Relaxed structures: TiCoCuAl

In TiCoCuAl, one Ti atom in 8 was replaced by Hf or W. All runs used one cell of 32 atoms, in which the atoms and the lattice relaxed.

TiCoCuAl (F-43m), relaxed in r2SCAN+SOC:
{"group": "F-43m", "cell": {"a": 5.879}, "sites": [["Al", "4b", 0, 0, 0.5], ["Co", "4d", 0.25, 0.25, 0.75], ["Cu", "4c", 0.25, 0.25, 0.25], ["Ti", "4a", 0, 0, 0]]}

Hf substituting for Ti in TiCoCuAl (F-43m), 1 in 8, relaxed in r2SCAN:
{"group": "F-43m", "cell": {"a": 11.81}, "sites": [["Al", "4c", 0.25, 0.25, 0.25], ["Al", "4d", 0.25, 0.25, 0.75], ["Al", "24f", 0, 0, 0.2518], ["Co", "16e", 0.1253, 0.1253, 0.6253], ["Co", "16e", 0.128, 0.128, 0.128], ["Cu", "16e", 0.1253, 0.1253, 0.3747], ["Cu", "16e", 0.1282, 0.1282, 0.8718], ["Hf", "4a", 0, 0, 0], ["Ti", "4b", 0, 0, 0.5], ["Ti", "24g", 0.0005, 0.25, 0.25]]}

Hf substituting for Ti in TiCoCuAl (F-43m), 1 in 8, relaxed in PBEsol:
{"group": "F-43m", "cell": {"a": 11.769}, "sites": [["Al", "4c", 0.25, 0.25, 0.25], ["Al", "4d", 0.25, 0.25, 0.75], ["Al", "24f", 0, 0, 0.2518], ["Co", "16e", 0.1253, 0.1253, 0.6253], ["Co", "16e", 0.128, 0.128, 0.128], ["Cu", "16e", 0.1253, 0.1253, 0.3747], ["Cu", "16e", 0.1282, 0.1282, 0.8718], ["Hf", "4a", 0, 0, 0], ["Ti", "4b", 0, 0, 0.5], ["Ti", "24g", 0.0005, 0.25, 0.25]]}

Hf substituting for Ti in TiCoCuAl (F-43m), 1 in 8, relaxed in r2SCAN+SOC:
{"group": "F-43m", "cell": {"a": 11.809}, "sites": [["Al", "4c", 0.25, 0.25, 0.25], ["Al", "4d", 0.25, 0.25, 0.75], ["Al", "24f", 0, 0, 0.2518], ["Co", "16e", 0.1253, 0.1253, 0.6253], ["Co", "16e", 0.1279, 0.1279, 0.1279], ["Cu", "16e", 0.1253, 0.1253, 0.3747], ["Cu", "16e", 0.1281, 0.1281, 0.8719], ["Hf", "4a", 0, 0, 0], ["Ti", "4b", 0, 0, 0.5], ["Ti", "24g", 0.0005, 0.25, 0.25]]}

Hf substituting for Ti in TiCoCuAl (F-43m), 1 in 8, relaxed in HSE06:
{"group": "F-43m", "cell": {"a": 11.807}, "sites": [["Al", "4c", 0.25, 0.25, 0.25], ["Al", "4d", 0.25, 0.25, 0.75], ["Al", "24f", 0, 0, 0.2523], ["Co", "16e", 0.1253, 0.1253, 0.6253], ["Co", "16e", 0.1283, 0.1283, 0.1283], ["Cu", "16e", 0.1254, 0.1254, 0.3746], ["Cu", "16e", 0.1286, 0.1286, 0.8714], ["Hf", "4a", 0, 0, 0], ["Ti", "4b", 0, 0, 0.5], ["Ti", "24g", 0.0004, 0.25, 0.25]]}

W substituting for Ti in TiCoCuAl (F-43m), 1 in 8, relaxed in r2SCAN:
{"group": "F-43m", "cell": {"a": 11.762}, "sites": [["Al", "4c", 0.25, 0.25, 0.25], ["Al", "4d", 0.25, 0.25, 0.75], ["Al", "24f", 0, 0, 0.2499], ["Co", "16e", 0.1214, 0.1214, 0.1214], ["Co", "16e", 0.1246, 0.1246, 0.6246], ["Cu", "16e", 0.1244, 0.1244, 0.3756], ["Cu", "16e", 0.1273, 0.1273, 0.8727], ["Ti", "4b", 0, 0, 0.5], ["Ti", "24g", 0.0008, 0.25, 0.25], ["W", "4a", 0, 0, 0]]}

W substituting for Ti in TiCoCuAl (F-43m), 1 in 8, relaxed in PBEsol:
{"group": "F-43m", "cell": {"a": 11.722}, "sites": [["Al", "4c", 0.25, 0.25, 0.25], ["Al", "4d", 0.25, 0.25, 0.75], ["Al", "24f", 0, 0, 0.25], ["Co", "16e", 0.1217, 0.1217, 0.1217], ["Co", "16e", 0.1246, 0.1246, 0.6246], ["Cu", "16e", 0.1245, 0.1245, 0.3755], ["Cu", "16e", 0.1272, 0.1272, 0.8728], ["Ti", "4b", 0, 0, 0.5], ["Ti", "24g", 0.0007, 0.25, 0.25], ["W", "4a", 0, 0, 0]]}

W substituting for Ti in TiCoCuAl (F-43m), 1 in 8, relaxed in r2SCAN+SOC:
{"group": "F-43m", "cell": {"a": 11.762}, "sites": [["Al", "4c", 0.25, 0.25, 0.25], ["Al", "4d", 0.25, 0.25, 0.75], ["Al", "24f", 0, 0, 0.2499], ["Co", "16e", 0.1214, 0.1214, 0.1214], ["Co", "16e", 0.1246, 0.1246, 0.6246], ["Cu", "16e", 0.1244, 0.1244, 0.3756], ["Cu", "16e", 0.1273, 0.1273, 0.8727], ["Ti", "4b", 0, 0, 0.5], ["Ti", "24g", 0.0008, 0.25, 0.25], ["W", "4a", 0, 0, 0]]}

W substituting for Ti in TiCoCuAl (F-43m), 1 in 8, relaxed in HSE06:
{"group": "F-43m", "cell": {"a": 11.752}, "sites": [["Al", "4c", 0.25, 0.25, 0.25], ["Al", "4d", 0.25, 0.25, 0.75], ["Al", "24f", 0, 0, 0.249], ["Co", "16e", 0.1212, 0.1212, 0.1212], ["Co", "16e", 0.1244, 0.1244, 0.6244], ["Cu", "16e", 0.1234, 0.1234, 0.3766], ["Cu", "16e", 0.1284, 0.1284, 0.8716], ["Ti", "4b", 0, 0, 0.5], ["Ti", "24g", 0.0015, 0.25, 0.25], ["W", "4a", 0, 0, 0]]}
